PtSi2O4 (P21/c)

PtSi2O4 was derived from NiC2O4 (P21/c) by replacing Ni by Pt, then replacing C by Si.

Method
Structure relaxed by r2SCAN+rVV10 in the program VASP. Also run on that structure: G0W0@HSE06 (VASP).

Computing times, on virtual CPUs of a shared Intel Xeon server
Method | k-points | One run
r2SCAN+rVV10 (VASP) | 5×5×5 | 4.5 min on 2 CPUs
r2SCAN+rVV10 (VASP, second run) | 5×5×5 | 3.2 min on 4 CPUs
HSE06 (VASP) | 3×3×3 | 6.8 min on 12 CPUs
CAM-B3LYP (VASP) | 3×3×3 | 9.2 min on 12 CPUs
G0W0@HSE06 (VASP) | 2×2×2 | 11 min on 16 CPUs
evGW@r2SCAN (VASP) | 2×2×2 | 6.6 min on 16 CPUs
G0W0+BSE (VASP) | 5×5×5 | 20 min on 16 CPUs
One run is the wall time to compute the 14-atom cell from scratch, at fixed geometry with those k-points, plus any analysis of its bands, orbitals and charges, which differs between methods. Semilocal runs correct the energies, forces and stresses of CAM-B3LYP (VASP) for a coarse k-mesh, and a single run's time leaves them out. The time of a method with +BSE in its name includes its semilocal bands and screening, but not the run whose gap it borrows.

An atom moved by 0.8 Å as the cell relaxed, so its bonds may not be those that it was built with. The cell's proportions changed by 45% as it relaxed. The G0W0@HSE06 gap is rough, as its basis and k-mesh aren't fully converged. Spin-orbit coupling is left out of the properties listed below, though the crystal holds Pt. Optical values are for the mean permittivity over polarisations, from direct transitions, broadened by 0.1 eV or more, and lack excitons, local fields and phonons. They have a k-mesh of their own (8×8×8), which can leave them a few per cent off. For G0W0@HSE06 they come from the transitions of r2SCAN+rVV10, all moved by the difference between the direct gaps, which can jump by a few tenths of an eV where that gap changes its k-point or its bands. The onset of absorption is not the band gap. In tests on known crystals, it was typically 23% too low in PBEsol and 8% too low in r2SCAN.

Structure
data_PtSi2O4
_symmetry_space_group_name_H-M 'P21/c'
_symmetry_Int_Tables_number 14
_cell_length_a 4.672
_cell_length_b 5.682
_cell_length_c 6.216
_cell_angle_alpha 90
_cell_angle_beta 117.08
_cell_angle_gamma 90
loop_
_atom_site_label
_atom_site_fract_x
_atom_site_fract_y
_atom_site_fract_z
Si1 0.3328 0.5177 0.093
O1 0.5828 0.3158 0.3308
O2 0.0271 0.4918 0.1846
Pt1 0 0 0

Properties
Property | Method and value
Band gap (eV) | r2SCAN+rVV10 gives 0.98, G0W0@HSE06 gives 2.90
Formation energy (eV/atom) | r2SCAN+rVV10 gives −1.716
Volume per atom (Å³) | r2SCAN+rVV10 gives 10.49
Onset of strong absorption (10 per μm), in eV | r2SCAN+rVV10 gives 2.87, G0W0@HSE06 gives 4.57

In r2SCAN+rVV10 the gap is indirect; the valence edge is mainly O p and Si p. evGW@r2SCAN tends to overestimate gaps. The self-consistent evGW@r2SCAN in the program VASP gives a band gap of 3.01 eV. CAM-B3LYP typically makes a semiconductor's gap 2.5 eV too wide. The hybrid CAM-B3LYP in the program VASP disagrees on the band gap, giving 5.23 eV. Excitons were added by the Bethe-Salpeter equation (G0W0+BSE, in VASP), on r2SCAN bands moved rigidly to the gap of G0W0@HSE06. In tests, such excitons' binding energies lay 10 to 90% above those of published calculations. The ions are held still. In a polar crystal their screening weakens the real binding, at times severalfold if it is well under 1 eV. In G0W0+BSE, the lowest direct exciton's binding energy is 0.43 eV. The binding energy counts from the smallest direct gap, and that exciton is dark or weak.